Relaxed structures: AgBiV4O12

In AgBiV4O12, every V atom was replaced by Nb or Ta. Each began in the structure of AgBiV4O12, and the atoms and the lattice relaxed within its symmetry.

AgBiTa4O12 (P-1), held on the lattice of AgBiV4O12, relaxed in PBE (VASP):
{"group": "P-1", "cell": {"a": 5.67, "b": 7.287, "c": 7.311, "alpha": 89.86, "beta": 81.0, "gamma": 71.16}, "sites": [["Ag", "1b", 0, 0, 0.5], ["Bi", "1g", 0, 0.5, 0.5], ["O", "2i", 0.1383, 0.9846, 0.7611], ["O", "2i", 0.1444, 0.45, 0.7801], ["O", "2i", 0.3113, 0.6461, 0.4043], ["O", "2i", 0.3201, 0.1986, 0.4059], ["O", "2i", 0.4471, 0.8912, 0.1135], ["O", "2i", 0.4924, 0.6282, 0.9011], ["Ta", "2i", 0.4531, 0.8895, 0.8089], ["Ta", "2i", 0.471, 0.3792, 0.8135]]}
